Relaxed structures: NbRu2RhAl2

Films of NbRu2RhAl2 with (110) faces were cut to different thicknesses. Each has the bulk's composition, and bare surfaces. The in-plane lattice was held at the bulk's, and all atoms relaxed.

NbRu2RhAl2 (P4mm), relaxed in PBEsol:
{"group": "P4mm", "cell": {"a": 3.039, "c": 9.108}, "sites": [["Al", "1a", 0, 0, 0.347], ["Al", "1a", 0, 0, 0.6543], ["Nb", "1a", 0, 0, 0.9925], ["Rh", "1b", 0.5, 0.5, 0.1784], ["Ru", "1b", 0.5, 0.5, 0.5012], ["Ru", "1b", 0.5, 0.5, 0.8266]]}

The (110) surface of NbRu2RhAl2 (P4mm), 4.3 Å film, relaxed in r2SCAN:
12
Lattice="9.118 0 0 0 4.3208 0 0 0 15.1528" pbc="T T F"
Nb 0.072 2.16 6.413
Ru 4.542 0 6.519
Al 3.112 2.16 6.529
Al 5.995 2.16 6.548
Ru 1.474 0 6.631
Rh 7.601 0 6.643
Ru 1.474 2.16 8.522
Rh 7.601 2.16 8.51
Al 3.112 0 8.623
Al 5.995 0 8.605
Ru 4.542 2.16 8.634
Nb 0.072 0 8.74

The (110) surface of NbRu2RhAl2 (P4mm), 4.3 Å film, relaxed in PBEsol:
12
Lattice="9.1084 0 0 0 4.2968 0 0 0 15.1528" pbc="T T F"
Nb 0.074 2.148 6.418
Ru 4.532 0 6.538
Al 3.105 2.148 6.494
Al 5.993 2.148 6.518
Ru 1.478 0 6.638
Rh 7.589 0 6.654
Ru 1.478 2.148 8.515
Rh 7.589 2.148 8.499
Al 5.993 0 8.635
Ru 4.532 2.148 8.615
Nb 0.074 0 8.734
Al 3.105 0 8.659

The (110) surface of NbRu2RhAl2 (P4mm), 6.5 Å film, relaxed in r2SCAN:
18
Lattice="9.118 0 0 0 4.3208 0 0 0 17.3056" pbc="T T F"
Nb 0.109 2.16 6.348
Al 3.093 2.16 6.49
Al 6.027 2.16 6.535
Ru 1.559 0 6.617
Ru 4.541 0 6.566
Rh 7.523 0 6.634
Nb 0.019 0 8.653
Al 3.128 0 8.653
Al 5.962 0 8.653
Ru 1.463 2.16 8.653
Ru 4.524 2.16 8.653
Rh 7.585 2.16 8.653
Ru 1.559 0 10.688
Ru 4.541 0 10.74
Rh 7.523 0 10.671
Al 3.093 2.16 10.816
Al 6.027 2.16 10.771
Nb 0.109 2.16 10.957

The (110) surface of NbRu2RhAl2 (P4mm), 6.5 Å film, relaxed in PBEsol:
18
Lattice="9.1084 0 0 0 4.2968 0 0 0 17.3056" pbc="T T F"
Nb 0.108 2.148 6.371
Al 3.086 2.148 6.472
Al 6.024 2.148 6.521
Ru 1.556 0 6.625
Ru 4.534 0 6.58
Rh 7.514 0 6.644
Nb 0.021 0 8.653
Al 3.116 0 8.653
Al 5.966 0 8.653
Ru 1.468 2.148 8.653
Ru 4.517 2.148 8.653
Rh 7.581 2.148 8.653
Ru 1.556 0 10.681
Ru 4.534 0 10.726
Rh 7.514 0 10.662
Al 3.086 2.148 10.834
Al 6.024 2.148 10.784
Nb 0.108 2.148 10.935

The (110) surface of NbRu2RhAl2 (P4mm), 8.6 Å film, relaxed in r2SCAN:
24
Lattice="9.118 0 0 0 4.3208 0 0 0 19.4584" pbc="T T F"
Nb 0.116 2.16 6.322
Al 3.098 2.16 6.488
Al 6.022 2.16 6.51
Ru 1.553 0 6.601
Ru 4.538 0 6.558
Rh 7.511 0 6.63
Nb 0.037 0 8.574
Ru 1.506 2.16 8.648
Rh 7.568 2.16 8.641
Al 3.137 0 8.665
Al 5.959 0 8.663
Ru 4.545 2.16 8.672
Ru 1.506 0 10.81
Ru 4.545 0 10.787
Rh 7.568 0 10.817
Al 3.137 2.16 10.793
Al 5.959 2.16 10.795
Nb 0.037 2.16 10.885
Rh 7.511 2.16 12.828
Al 6.022 0 12.948
Ru 1.553 2.16 12.857
Ru 4.538 2.16 12.901
Al 3.098 0 12.971
Nb 0.116 0 13.136

The (110) surface of NbRu2RhAl2 (P4mm), 8.6 Å film, relaxed in PBEsol:
24
Lattice="9.1084 0 0 0 4.2968 0 0 0 19.4584" pbc="T T F"
Nb 0.111 2.148 6.351
Al 3.089 2.148 6.474
Al 6.022 2.148 6.499
Ru 1.551 0 6.615
Ru 4.532 0 6.579
Rh 7.504 0 6.645
Nb 0.038 0 8.582
Rh 7.564 2.148 8.644
Al 3.126 0 8.673
Al 5.963 0 8.674
Ru 1.506 2.148 8.653
Ru 4.537 2.148 8.673
Ru 1.506 0 10.806
Ru 4.537 0 10.786
Rh 7.564 0 10.814
Al 3.126 2.148 10.786
Al 5.963 2.148 10.784
Nb 0.038 2.148 10.876
Ru 1.551 2.148 12.843
Rh 7.504 2.148 12.813
Ru 4.532 2.148 12.88
Al 3.089 0 12.985
Al 6.022 0 12.959
Nb 0.111 0 13.107
